Crystal record: TaSi5Ge6 (C2)

This crystal was modelled from SnSi5Ge6 (C2; itself made from SiGe by substitution) by replacing Sn by Ta.

Method
We optimised the atoms and lattice with plane-wave PBEsol, keeping the symmetry. For comparison we relaxed it with the machine-learned potential PET-OMAD-S.

Computing times, on virtual CPUs of a shared Intel Xeon (Granite Rapids) server
Method | k-points | One run
PBEsol | 6×6×4 | 4.7 min on 1 CPU
PET-OMAD-S | n/a | under 1 s on 1 CPU
One run is the wall time to compute the 12-atom cell from scratch, at fixed geometry with those k-points, plus any analysis of its bands, orbitals and charges, which differs between methods.

The density of states is a broadened average over interpolated bands, and can be 20% or more from the value at the Fermi level itself. The orbitals' densities at the program's own Fermi level add up to more than the PBEsol density of states. Two such values in three are over 10% too low, and some by half.

Structure
Monoclinic, C2 (No. 5), with a = 12.541 Å, b = 5.640 Å, c = 7.879 Å, β = 108.5°
Si 4c (0.1681, 0.165, 0.338), 4c (0.1684, 0.167, 0.829), 2b (0, 0.667, 1/2)
Ge 4c (0.1720, 0.931, 0.086), 4c (0.3326, 0.412, 0.418), 4c (0.0010, 0.405, 0.257)
Ta 2a (0, 0.671, 0)

Properties
Property | Method and value
Formation energy (eV/atom) | PBEsol gives 0.291, PET-OMAD-S gives 0.266
Volume per atom (Å³) | PBEsol gives 22.02, PET-OMAD-S gives 22.02
Bulk modulus (GPa) | PET-OMAD-S gives 76
Density of states within 0.4 eV of E_F (states/eV per atom) | PBEsol gives 0.29
Highest phonon at Γ (cm⁻¹) | PBEsol gives 382, PET-OMAD-S gives 385

It has no band gap in PBEsol, and the states at the Fermi level are mainly Ta d. The tight-binding model GFN1-xTB disagrees on the density of states within 0.4 eV of E_F, giving 0.61 states/eV per atom.

Stability
At 0 K, PBEsol finds no imaginary vibration at the zone centre. In PBEsol it is unstable against its elements.